Magnetic moments of LaFe12Si6 (R-3m)

The starting structure is that of DyNi12B6 (R-3m), with Ni replaced by Fe, B replaced by Si, and Dy replaced by La.

Method
VASP relaxed the atoms and the lattice in PBE, with PBE PAW potentials (Si, Fe_pv, La), a 520 eV cutoff, Gaussian smearing of 0.1 eV and 5×5×5 k-points along the computed cell's own vectors. The spins are collinear and spin–orbit coupling is left out, so no moment has an orbital part. An atom's moment is the part within a sphere round it, so the atoms' moments needn't add up to the cell's. In a test, such moments on V to Ni lay typically 0.2 to 0.4 μB from measured ordered moments. In a test, a search of spin orders like the one below ended with antiparallel spins for three in four known antiferromagnets, and with parallel ones for seven in eight ferromagnets.

Computing times, on virtual CPUs of a shared server
Method | k-points | Work | Runs | Total CPU time
PBE (VASP) | 5×5×5 | 1 cell of 19 atoms, relaxed | 7 | 8.3 h
A total includes any relaxation, mostly from another method's geometry, and further runs for band edges, spin states, other properties or references, whose cells and meshes can differ.

The PBE formation energy is against the pure elements, each relaxed by the same method, and has no fitted corrections. In a test on known compounds, such values lay typically 0.05 eV per atom from measured enthalpies, and over 0.18 in one case of ten. It doesn't show whether the crystal is stable against other compounds.

Results
Net spin moment of the 19-atom cell: PBE gives 19.61 μB
Formation energy: PBE gives −0.250 eV/atom
Volume: PBE gives 13.29 Å³ per atom

In PBE the state given has parallel spins, and no gap or one of under 0.1 eV. Its spins started with sizes of 3 μB on Fe. The crystal was first relaxed from a start with parallel spins, and two other patterns of signs were then tried at that geometry. The first state is the one given. The nearest other had antiparallel spins that cancel, and lay 31 meV per atom of Fe above it. An order that wasn't tried may lie lower. The relaxation kept the symmetry of the atoms and their starting spins. Any distortions of under 0.02 Å were then averaged out.

Structure
The crystal is trigonal, R-3m (No. 166, hexagonal axes), with a = 10.506 Å, c = 7.922 Å. These and the sites are of the conventional cell, and the computed one has 19 atoms.

Element | Site | Position | Spin moment in PBE (μB)
Si | 18h | 0.1810, 0.3620, 0.0618 | −0.08
Fe | 18g | 0, 0.3735, 1/2 | 1.19
Fe | 18h | 0.0911, 0.1823, 0.3462 | 2.31
La | 3a | 0, 0, 0 | −0.16